Relaxed structures: Sn2GeS2Se4

One point defect at a time was put into a sheet of Sn2GeS2Se4: S vacancy (next to 2 Ge and 1 Sn); Ge-on-Sn antisite (next to 3 S and 3 Se); Sn-on-Se antisite (site 3 of 4). The perfect cell has 27 atoms. Its lattice was held, and the atoms relaxed.

A sheet of Sn2GeS2Se4, relaxed in PBEsol (GPAW):
27
Lattice="8.3207 7.2168 0 -10.4067 3.6079 0 0 0 16.2122" pbc="T T F"
Se -1.509 1.58 6.526
Se -2.204 5.189 6.526
Se -2.9 8.797 6.526
S -8.312 4.012 6.623
S 1.4 4.012 6.623
S 0.704 7.62 6.623
S -4.775 2.822 6.719
S -5.471 6.43 6.719
S 4.241 6.43 6.719
Sn -6.903 2.412 8.074
Sn -0.71 3.605 8.095
Ge -4.183 4.807 8.111
Ge 5.528 4.807 8.111
Sn -7.598 6.02 8.074
Sn 2.113 6.021 8.074
Sn -1.405 7.214 8.095
Sn 8.306 7.214 8.095
Ge 4.833 8.416 8.111
Se -2.862 3.191 9.622
Se -3.557 6.799 9.622
Se 6.154 6.799 9.622
Se 0.701 2.006 9.709
Se -6.144 4.429 9.658
Se 3.568 4.43 9.658
Se 0.006 5.614 9.709
Se 2.872 8.038 9.658
Se -0.69 9.223 9.709

A neutral S vacancy (next to 2 Ge and 1 Sn) in a sheet of Sn2GeS2Se4, 27-atom cell, relaxed in PBEsol (GPAW):
26
Lattice="8.3207 7.2168 0 -10.4067 3.6079 0 0 0 16.2122" pbc="T T F"
Se -1.893 5.194 6.284
Se -2.95 8.861 6.506
Se -1.487 1.555 6.553
S -4.794 2.464 6.57
S 0.736 7.592 6.604
S 1.539 3.916 6.73
S -8.289 4.095 6.67
S 4.29 6.344 6.825
Ge -4.178 4.702 7.756
Sn -0.734 3.64 8.042
Sn -1.44 7.19 7.961
Sn 1.429 9.598 8.04
Ge -3.523 1.232 8.111
Sn 2.092 6.022 8.142
Sn -2.066 10.813 8.094
Sn 2.616 2.355 8.409
Ge 5.616 5.102 8.36
Se -3.634 6.848 9.442
Se -2.966 3.333 9.482
Se -6.165 4.382 9.624
Se -0.702 9.166 9.649
Se 3.581 4.44 9.737
Se -0.051 5.624 9.687
Se 2.873 8.037 9.699
Se 0.516 2.018 9.842
Se 6.197 6.962 9.758

A neutral Ge-on-Sn antisite (next to 3 S and 3 Se) in a sheet of Sn2GeS2Se4, 27-atom cell, relaxed in PBEsol (GPAW):
27
Lattice="8.3207 7.2168 0 -10.4067 3.6079 0 0 0 16.2122" pbc="T T F"
Se -1.502 1.582 6.532
Se -2.212 5.182 6.52
Se -2.909 8.8 6.52
S 0.707 7.621 6.619
S -4.78 2.821 6.723
S 1.489 3.918 6.681
S -8.264 4.132 6.681
S 4.236 6.43 6.723
S -5.588 6.408 6.76
Sn 0.003 0.016 8.096
Sn -6.908 2.431 8.073
Sn -0.687 3.595 8.096
Ge -4.209 4.811 8.105
Ge 5.506 4.794 8.105
Ge -7.579 6.024 8.098
Sn 2.116 6.001 8.073
Sn -1.411 7.213 8.073
Ge 4.832 8.415 8.122
Se -2.864 3.189 9.621
Se 3.537 4.345 9.621
Se -6.204 4.497 9.621
Se -3.563 6.798 9.605
Se 6.152 6.8 9.621
Se 0.813 2.028 9.671
Se -0.002 5.615 9.695
Se 2.867 8.037 9.659
Se -0.696 9.22 9.695

A neutral Sn-on-Se antisite (site 3 of 4) in a sheet of Sn2GeS2Se4, 27-atom cell, relaxed in PBEsol (GPAW):
27
Lattice="8.3207 7.2168 0 -10.4067 3.6079 0 0 0 16.2122" pbc="T T F"
Sn -3.749 4.891 6.015
S -4.795 2.557 6.444
S -5.588 6.669 6.444
Se -1.422 1.751 6.52
Se -2.755 8.671 6.52
S -8.246 4.024 6.587
S 4.315 6.445 6.627
S 1.297 4.001 6.653
S 0.605 7.592 6.653
Sn -6.804 2.428 7.998
Ge 5.541 4.879 8.018
Sn -7.501 6.042 7.998
Sn 2.158 6.029 8.008
Ge 4.871 8.354 8.018
Sn -10.362 3.616 8.061
Sn -0.555 3.477 8.356
Sn -1.309 7.39 8.356
Ge -3.917 4.858 8.693
Se 3.591 4.451 9.611
Se 6.2 6.808 9.57
Se 2.902 8.027 9.611
Se -6.077 4.442 9.661
Se 0.891 1.933 9.797
Se -2.772 3.061 9.809
Se 0.019 5.617 9.774
Se -3.522 6.953 9.809
Se -0.541 9.362 9.797
